Relaxed structures: Mg3Pd2Ag3

In Mg3Pd2Ag3, every Pd atom was replaced by Cu, Zn or Au. Each began in the structure of Mg3Pd2Ag3, and the atoms and the lattice relaxed within its symmetry.

Mg3Pd2Ag3 (P-62m), relaxed in AM05 (VASP):
{"group": "P-62m", "cell": {"a": 7.258, "c": 2.95}, "sites": [["Ag", "3g", 0, 0.2293, 0.5], ["Mg", "3f", 0, 0.596, 0], ["Pd", "2d", "1/3", "2/3", 0.5]]}

Mg3Cu2Ag3 (P-62m), unstable to distortion according to a learned potential, relaxed in PBEsol (our DFT code):
{"group": "P-62m", "cell": {"a": 6.986, "c": 3.087}, "sites": [["Ag", "3g", 0, 0.2387, 0.5], ["Cu", "2d", "1/3", "2/3", 0.5], ["Mg", "3f", 0, 0.5993, 0]]}

Mg3Cu2Ag3 (P-62m), unstable to distortion according to a learned potential, relaxed in AM05 (VASP):
{"group": "P-62m", "cell": {"a": 7.002, "c": 3.086}, "sites": [["Ag", "3g", 0, 0.2386, 0.5], ["Cu", "2d", "1/3", "2/3", 0.5], ["Mg", "3f", 0, 0.5993, 0]]}

Mg3Zn2Ag3 (P-62m), unstable to distortion according to a learned potential, relaxed in PBEsol (our DFT code):
{"group": "P-62m", "cell": {"a": 6.975, "c": 3.306}, "sites": [["Ag", "3g", 0, 0.2409, 0.5], ["Mg", "3f", 0, 0.615, 0], ["Zn", "2d", "1/3", "2/3", 0.5]]}

Mg3Zn2Ag3 (P-62m), unstable to distortion according to a learned potential, relaxed in AM05 (VASP):
{"group": "P-62m", "cell": {"a": 6.999, "c": 3.297}, "sites": [["Ag", "3g", 0, 0.2407, 0.5], ["Mg", "3f", 0, 0.6141, 0], ["Zn", "2d", "1/3", "2/3", 0.5]]}

Mg3Au2Ag3 (P-62m), relaxed in PBEsol (our DFT code):
{"group": "P-62m", "cell": {"a": 7.279, "c": 3.09}, "sites": [["Ag", "3g", 0, 0.2262, 0.5], ["Au", "2d", "1/3", "2/3", 0.5], ["Mg", "3f", 0, 0.6058, 0]]}

Mg3Au2Ag3 (P-62m), relaxed in AM05 (VASP):
{"group": "P-62m", "cell": {"a": 7.287, "c": 3.087}, "sites": [["Ag", "3g", 0, 0.2266, 0.5], ["Au", "2d", "1/3", "2/3", 0.5], ["Mg", "3f", 0, 0.605, 0]]}

Mg3Cu2Ag3 (P-62m), held on the lattice of Mg3Pd2Ag3, relaxed in r2SCAN (our DFT code):
{"group": "P-62m", "cell": {"a": 7.294, "c": 2.976}, "sites": [["Ag", "3g", 0, 0.2392, 0.5], ["Cu", "2d", "1/3", "2/3", 0.5], ["Mg", "3f", 0, 0.5978, 0]]}

Mg3Cu2Ag3 (P-62m), held on the lattice of Mg3Pd2Ag3, relaxed in PBEsol (our DFT code):
{"group": "P-62m", "cell": {"a": 7.251, "c": 2.946}, "sites": [["Ag", "3g", 0, 0.2395, 0.5], ["Cu", "2d", "1/3", "2/3", 0.5], ["Mg", "3f", 0, 0.6001, 0]]}

Mg3Cu2Ag3 (P-62m), held on the lattice of Mg3Pd2Ag3, relaxed in AM05 (VASP):
{"group": "P-62m", "cell": {"a": 7.258, "c": 2.95}, "sites": [["Ag", "3g", 0, 0.2397, 0.5], ["Cu", "2d", "1/3", "2/3", 0.5], ["Mg", "3f", 0, 0.6001, 0]]}
